Crystal record: BaSrMg2In6 (C222)

This crystal was derived from SrMgIn3 (I-4m2) by replacing 50% of the Sr by Ba in an ordered pattern.

We optimised the atoms and lattice with plane-wave r2SCAN in our DFT code, keeping the symmetry. For comparison we relaxed it with the hybrid HSE06 (our DFT code), PBEsol (our DFT code) and the machine-learned potential PET-OMat-S.

Computing times, on virtual CPUs of a shared AMD EPYC server
Method | k-points | One run
r2SCAN (our DFT code) | 5×5×5 | 1.7 min on 1 CPU
PBEsol (our DFT code) | 5×5×5 | 59 s on 1 CPU
MS0 (VASP) | 5×5×5 | not given
r2SCAN+D3(BJ) (our DFT code) | 5×5×5 | 57 s on 1 CPU
HSE06 (our DFT code) | 5×5×5 | 1.8 min on 6 CPUs
PET-OMat-S | n/a | under 1 s on 1 CPU
One run is the wall time to compute the 10-atom cell from scratch, at fixed geometry with those k-points, plus any analysis of its bands, orbitals and charges, which differs between methods.

HSE06 tends to make a metal's bands too wide and its moments too large, so a GGA is often nearer to measurement. The density of states is a broadened average over interpolated bands, and can be 20% or more from the value at the Fermi level itself.

data_BaSrMg2In6
_symmetry_space_group_name_H-M 'C222'
_symmetry_Int_Tables_number 21
_cell_length_a 6.738
_cell_length_b 12.654
_cell_length_c 6.74
_cell_angle_alpha 90
_cell_angle_beta 90
_cell_angle_gamma 90
loop_
_atom_site_label
_atom_site_fract_x
_atom_site_fract_y
_atom_site_fract_z
Mg1 0.25 0.25 0.2506
Ba1 0 0 0
Sr1 0 0.5 0.5
In1 0.25 0.75 0.2488
In2 0 0.3877 0
In3 0 0.1127 0.5

Property | r2SCAN | HSE06 | PBEsol | PET-OMat-S
Formation energy (eV/atom) | −0.467 | −0.411 | −0.376 | −0.347
Volume per atom (Å³) | 28.73 | 28.86 | 27.89 | 29.63
Bulk modulus (GPa) | 41 | 39 | 41 | 34
Density of states within 0.4 eV of E_F (states/eV per atom) | 0.28 | 0.25 | 0.31 | n/a
Shear modulus (GPa) | 29 | 29 | 27 | 20
Debye temperature from elasticity (K) | 245 | 244 | 235 | 203

It has no band gap in r2SCAN. It has none in HSE06 either. Local-orbital BLYP in the program SIESTA disagrees on the volume per atom, giving 31.74 Å³.

At 0 K, PBEsol finds no imaginary vibration at the zone centre.